Relaxed structures: Ta2O5

Biaxial strain was applied to Ta2O5 in the (001) plane. Positive strain is tensile. The atoms and the rest of the lattice relaxed, so that the only stress is the imposed one.

Ta2O5 (Pmm2), +1% biaxial strain in the (001) plane, relaxed in PBEsol (VASP):
{"group": "Pmm2", "cell": {"a": 3.873, "b": 7.383, "c": 6.151}, "sites": [["O", "1a", 0, 0, 0.1193], ["O", "1b", 0, 0.5, 0.8696], ["O", "1c", 0.5, 0, 0.4358], ["O", "1d", 0.5, 0.5, 0.5605], ["O", "2g", 0, 0.1755, 0.7008], ["O", "2g", 0, 0.3027, 0.3278], ["O", "2h", 0.5, 0.2658, 0.017], ["Ta", "1a", 0, 0, 0.4635], ["Ta", "1b", 0, 0.5, 0.5327], ["Ta", "2g", 0, 0.2513, 0.0009]]}

Ta2O5 (Pmm2), +2% biaxial strain in the (001) plane, relaxed in PBEsol (VASP):
{"group": "Pmm2", "cell": {"a": 3.911, "b": 7.456, "c": 6.118}, "sites": [["O", "1a", 0, 0, 0.1287], ["O", "1b", 0, 0.5, 0.8819], ["O", "1c", 0.5, 0, 0.4454], ["O", "1d", 0.5, 0.5, 0.5653], ["O", "2g", 0, 0.1847, 0.6922], ["O", "2g", 0, 0.3151, 0.3186], ["O", "2h", 0.5, 0.25, 0.0053], ["Ta", "1a", 0, 0, 0.4714], ["Ta", "1b", 0, 0.5, 0.5389], ["Ta", "2g", 0, 0.25, 0.0051]]}

Ta2O5 (Pmm2), +3% biaxial strain in the (001) plane, relaxed in PBEsol (VASP):
{"group": "Pmma", "cell": {"a": 7.529, "b": 3.949, "c": 6.087}, "sites": [["O", "2d", 0, 0.5, 0.5], ["O", "2e", 0.25, 0, 0.6236], ["O", "2f", 0.25, 0.5, 0.944], ["O", "4i", 0.0662, 0, 0.1869], ["Ta", "2c", 0, 0, 0.5], ["Ta", "2e", 0.25, 0, 0.9671]]}

Ta2O5 (Pmm2), +3% biaxial strain in the (001) plane, other dimensions held, relaxed in PBEsol (VASP):
{"group": "Pmm2", "cell": {"a": 3.949, "b": 7.529, "c": 6.189}, "sites": [["O", "1a", 0, 0, 0.1306], ["O", "1b", 0, 0.5, 0.8798], ["O", "1c", 0.5, 0, 0.4498], ["O", "1d", 0.5, 0.5, 0.5605], ["O", "2g", 0, 0.1827, 0.6941], ["O", "2g", 0, 0.3172, 0.3167], ["O", "2h", 0.5, 0.2501, 0.0054], ["Ta", "1a", 0, 0, 0.4754], ["Ta", "1b", 0, 0.5, 0.5352], ["Ta", "2g", 0, 0.25, 0.0053]]}
